Relaxed structures: Ni3N

A uniaxial stress strained Ni3N along [1-100]. Positive strain is tensile. The atoms and the rest of the lattice relaxed, so that the only stress is the imposed one.

Ni3N (P6322), relaxed in HSE06:
{"group": "P6_322", "cell": {"a": 4.571, "c": 4.229}, "sites": [["N", "2c", "1/3", "2/3", 0.25], ["Ni", "6g", 0, 0.3348, 0]]}

Ni3N (P6322), -0.5% uniaxial strain along [1-100], relaxed in r2SCAN:
{"group": "C222_1", "cell": {"a": 4.58, "b": 7.879, "c": 4.25}, "sites": [["N", "4b", 0, 0.3331, 0.75], ["Ni", "4a", 0.1709, 0.5, 0], ["Ni", "8c", 0.1647, 0.1645, 0.0005]]}

Ni3N (P6322), -0.5% uniaxial strain along [1-100], relaxed in PBEsol:
{"group": "C222_1", "cell": {"a": 4.554, "b": 7.835, "c": 4.248}, "sites": [["N", "4b", 0, 0.3331, 0.75], ["Ni", "4a", 0.171, 0.5, 0], ["Ni", "8c", 0.1647, 0.1644, 0.0004]]}

Ni3N (P6322), -0.5% uniaxial strain along [1-100], relaxed in HSE06:
{"group": "C222_1", "cell": {"a": 4.578, "b": 7.879, "c": 4.236}, "sites": [["N", "4b", 0, 0.3331, 0.75], ["Ni", "4a", 0.1653, 0.5, 0], ["Ni", "8c", 0.1676, 0.1672, 0.0003]]}

Ni3N (P6322), +0.5% uniaxial strain along [1-100], relaxed in r2SCAN:
{"group": "C222_1", "cell": {"a": 4.565, "b": 7.958, "c": 4.234}, "sites": [["N", "4b", 0, 0.3335, 0.25], ["Ni", "4a", 0.1708, 0.5, 0.5], ["Ni", "8c", 0.1644, 0.1647, 0.4996]]}

Ni3N (P6322), +0.5% uniaxial strain along [1-100], relaxed in PBEsol:
{"group": "C222_1", "cell": {"a": 4.539, "b": 7.914, "c": 4.231}, "sites": [["N", "4b", 0, 0.3336, 0.25], ["Ni", "4a", 0.1708, 0.5, 0.5], ["Ni", "8c", 0.1644, 0.1647, 0.4996]]}

Ni3N (P6322), +0.5% uniaxial strain along [1-100], relaxed in HSE06:
{"group": "C222_1", "cell": {"a": 4.564, "b": 7.959, "c": 4.222}, "sites": [["N", "4b", 0, 0.3336, 0.25], ["Ni", "4a", 0.1651, 0.5, 0.5], ["Ni", "8c", 0.1672, 0.1676, 0.4997]]}

Ni3N (P6322), +1% uniaxial strain along [1-100], relaxed in r2SCAN:
{"group": "C222_1", "cell": {"a": 4.557, "b": 7.998, "c": 4.226}, "sites": [["N", "4b", 0, 0.3338, 0.25], ["Ni", "4a", 0.1708, 0.5, 0.5], ["Ni", "8c", 0.1643, 0.1649, 0.4991]]}

Ni3N (P6322), +1% uniaxial strain along [1-100], relaxed in PBEsol:
{"group": "C222_1", "cell": {"a": 4.532, "b": 7.953, "c": 4.223}, "sites": [["N", "4b", 0, 0.3338, 0.25], ["Ni", "4a", 0.1708, 0.5, 0.5], ["Ni", "8c", 0.1642, 0.1649, 0.4992]]}

Ni3N (P6322), +1% uniaxial strain along [1-100], relaxed in HSE06:
{"group": "C222_1", "cell": {"a": 4.558, "b": 7.998, "c": 4.214}, "sites": [["N", "4b", 0, 0.3338, 0.25], ["Ni", "4a", 0.1652, 0.5, 0.5], ["Ni", "8c", 0.167, 0.1679, 0.4994]]}

Ni3N (P6322), +1% uniaxial strain along [1-100], other dimensions held, relaxed in r2SCAN:
{"group": "C222_1", "cell": {"a": 4.572, "b": 7.998, "c": 4.242}, "sites": [["N", "4b", 0, 0.3337, 0.25], ["Ni", "4a", 0.1701, 0.5, 0.5], ["Ni", "8c", 0.1647, 0.1652, 0.4993]]}

Ni3N (P6322), +1% uniaxial strain along [1-100], other dimensions held, relaxed in PBEsol:
{"group": "C222_1", "cell": {"a": 4.546, "b": 7.953, "c": 4.239}, "sites": [["N", "4b", 0, 0.3337, 0.25], ["Ni", "4a", 0.1702, 0.5, 0.5], ["Ni", "8c", 0.1646, 0.1651, 0.4994]]}

Ni3N (P6322), +1% uniaxial strain along [1-100], other dimensions held, relaxed in HSE06:
{"group": "C222_1", "cell": {"a": 4.572, "b": 7.998, "c": 4.228}, "sites": [["N", "4b", 0, 0.3337, 0.25], ["Ni", "4a", 0.1644, 0.5, 0.5], ["Ni", "8c", 0.1675, 0.1682, 0.4995]]}
